Relaxed structures: Pb3S2Se

Films of Pb3S2Se with (010) faces were cut to different thicknesses. Each has the bulk's composition, and bare surfaces. The in-plane lattice was held at the bulk's, and all atoms relaxed.

The (010) surface of Pb3S2Se (Immm), 6.0 Å film, relaxed in PBEsol:
12
Lattice="4.2186 0 0 0 12.6615 0 0 0 15.9889" pbc="T T F"
Se 0 0 6.481
Pb 2.109 2.201 6.557
Pb 2.109 10.461 6.557
Pb 2.109 6.331 6.714
S 0 4.26 6.768
S 0 8.402 6.768
S 2.109 2.071 9.221
S 2.109 10.591 9.221
Pb 0 0 9.275
Pb 0 4.13 9.432
Pb 0 8.532 9.432
Se 2.109 6.331 9.508

The (010) surface of Pb3S2Se (Immm), 9.0 Å film, relaxed in PBEsol:
18
Lattice="4.2186 0 0 0 12.6615 0 0 0 18.9779" pbc="T T F"
Se 0 0 6.495
S 0 4.259 6.616
Pb 2.109 6.331 6.561
S 0 8.403 6.616
Pb 2.109 2.188 6.651
Pb 2.109 10.474 6.651
Pb 0 0 9.489
S 2.109 2.082 9.489
Pb 0 4.168 9.489
Se 2.109 6.331 9.489
Pb 0 8.494 9.489
S 2.109 10.579 9.489
Pb 2.109 2.188 12.327
Pb 2.109 10.474 12.327
S 0 4.259 12.362
Pb 2.109 6.331 12.417
S 0 8.403 12.362
Se 0 0 12.483

The (010) surface of Pb3S2Se (Immm), 12.0 Å film, relaxed in PBEsol:
24
Lattice="4.2186 0 0 0 12.6615 0 0 0 21.9668" pbc="T T F"
Se 0 0 6.404
Pb 2.109 2.187 6.57
Pb 2.109 6.331 6.633
Pb 2.109 10.474 6.57
S 0 4.261 6.693
S 0 8.4 6.693
Pb 0 0 9.293
S 2.109 2.071 9.298
S 2.109 10.59 9.298
Pb 0 4.14 9.43
Pb 0 8.522 9.43
Se 2.109 6.331 9.476
Se 0 0 12.491
Pb 2.109 2.191 12.537
Pb 2.109 10.471 12.537
S 0 4.26 12.669
Pb 2.109 6.331 12.674
S 0 8.402 12.669
Pb 0 0 15.334
S 2.109 2.069 15.274
S 2.109 10.592 15.274
Pb 0 4.143 15.396
Pb 0 8.518 15.396
Se 2.109 6.331 15.563
